Trigonal ScCrB2O6 from first principles

The starting structure is that of YScB2O6 (R-3), with Y replaced by Cr.

Method
VASP relaxed the atoms and the lattice in PBE+U, with PBE PAW potentials (B, O, Sc_sv, Cr_pv), a 520 eV cutoff, Gaussian smearing of 0.05 eV, U = 3.7 eV on Cr d and 6×6×6 k-points along the computed cell's own vectors. r2SCAN was run once at that geometry, with no U, from the same starting spins. Its potential for Cr has the 3p shell in the core. The spins are collinear and spin–orbit coupling is left out, so no moment has an orbital part. An atom's moment is the part within a sphere round it, so the atoms' moments needn't add up to the cell's. In a test, such moments on V to Ni lay typically 0.2 to 0.4 μB from measured ordered moments. In a test, a search of spin orders like the one below ended with antiparallel spins for three in four known antiferromagnets, and with parallel ones for seven in eight ferromagnets.

Computing times, on virtual CPUs of a shared server
Method | k-points | Work | Runs | Total CPU time
PBE+U (VASP) | 6×6×6 | 1 cell of 10 atoms, relaxed | 6 | 82 min
r2SCAN (VASP) | 6×6×6 | 1 cell of 10 atoms, fixed geometry | 1 | 8.4 min
A total includes any relaxation, mostly from another method's geometry, and further runs for band edges, spin states, other properties or references, whose cells and meshes can differ.

The PBE+U formation energy is against the pure elements, each relaxed by the same method but with no U on Cr. It includes the fitted corrections of Wang et al. (2021) that the Materials Project uses: −0.687 eV for each O and −1.999 eV for each Cr. In a test on known compounds, such values lay typically 0.05 eV per atom from measured enthalpies, and over 0.18 in one case of ten. It doesn't show whether the crystal is stable against other compounds.

Results
Net spin moment of the 10-atom cell: PBE+U gives 3.00 μB, r2SCAN gives 3.00 μB
Formation energy: PBE+U gives −3.028 eV/atom
Volume: PBE+U gives 9.69 Å³ per atom

In PBE+U the state given has parallel spins, and a gap at the computed k-points. Its spins started with sizes of 4 μB on Cr. The crystal was first relaxed from a start with parallel spins, and two other patterns of signs were then tried at that geometry. The first state is the one given. The nearest other had antiparallel spins that cancel, and lay within 1 meV per atom of Cr of it, above or below. So small a difference leaves the true order open. The relaxation kept the symmetry of the atoms and their starting spins. Any distortions of under 0.02 Å were then averaged out.

Structure
The crystal is trigonal (R-3). Its 10-atom cell in POSCAR format:
ScCrB2O6
1.0
2.3603 1.3627 5.0211
-2.3603 1.3627 5.0211
0 -2.7255 5.0211
B O Sc Cr
2 6 1 1
Direct
0.2452 0.2452 0.2452
0.7548 0.7548 0.7548
0.2569 0.5357 0.9484
0.9484 0.2569 0.5357
0.5357 0.9484 0.2569
0.0516 0.7431 0.4643
0.4643 0.0516 0.7431
0.7431 0.4643 0.0516
0 0 0
0.5 0.5 0.5

Spin moments in μB, in the same order of atoms:
PBE+U: 0.01 0.01 −0.02 −0.02 −0.02 −0.02 −0.02 −0.02 0.01 2.96
r2SCAN: 0.01 0.01 −0.01 −0.01 −0.01 −0.01 −0.01 −0.01 0.02 2.91